Computed properties of In5GaSb5As (P3m1)

In5GaSb5As was built from In5GaP5As (P3m1; itself made from InP by substitution) by replacing P by Sb.

Our DFT code relaxed the cell in r2SCAN, with our DFT code's soft PAW datasets, plane waves to 500 eV, Gaussian smearing of 0.1 eV. A copy was also relaxed with PBEsol (our DFT code).

Computing times, on virtual CPUs of a shared AMD EPYC server
Method | k-points | One run
r2SCAN (our DFT code) | 7×7×1 | 76 s on 1 CPU
PBEsol (our DFT code) | 7×7×1 | 44 s on 1 CPU
rSCAN (GPAW) | 7×7×1 | not given
HSE06 (VASP) | 8×8×1 | not given
revM06 (VASP) | 4×4×1 | not given
One run is the wall time to compute the 12-atom cell from scratch, at fixed geometry with those k-points, plus any analysis of its bands, orbitals and charges, which differs between methods. HSE06 (VASP) takes its exact exchange from every second k-point along each axis. Semilocal runs correct the energies, forces and stresses of revM06 (VASP) for a coarse k-mesh, and a single run's time leaves them out.

The hardness isn't simulated, but is estimated as 0.151 times the shear modulus, by Teter's empirical rule. In tests on known covalent crystals, that was typically within 20% of the measured hardness, and at times 50% off. It leaves out the hardening of real samples by alloying, dopants and other defects.

data_In5GaSb5As
_symmetry_space_group_name_H-M 'P3m1'
_symmetry_Int_Tables_number 156
_cell_length_a 4.537
_cell_length_b 4.537
_cell_length_c 22.244
_cell_angle_alpha 90
_cell_angle_beta 90
_cell_angle_gamma 120
loop_
_atom_site_label
_atom_site_fract_x
_atom_site_fract_y
_atom_site_fract_z
Sb1 0 0 0.1318
Sb2 0.3333 0.6667 0.2877
Sb3 0.6667 0.3333 0.4598
Sb4 0.3333 0.6667 0.7867
Sb5 0.6667 0.3333 0.9589
Ga1 0.3333 0.6667 0.1681
As1 0 0 0.6241
In1 0 0 0.0042
In2 0.6667 0.3333 0.3329
In3 0 0 0.5051
In4 0.3333 0.6667 0.6589
In5 0.6667 0.3333 0.8318

Property | r2SCAN | PBEsol
Formation energy (eV/atom) | −0.243 | −0.082
Volume per atom (Å³) | 33.05 | 32.54
Bulk modulus (GPa) | n/a | 45
Vickers hardness estimate (GPa) | n/a | 3.3

It has no band gap in r2SCAN. It has none in HSE06 either. revM06 typically makes a semiconductor's gap 1.3 eV too wide. The hybrid revM06 in the program VASP disagrees on the band gap, giving 1.36 eV.

At 0 K, r2SCAN finds no imaginary vibration at the zone centre.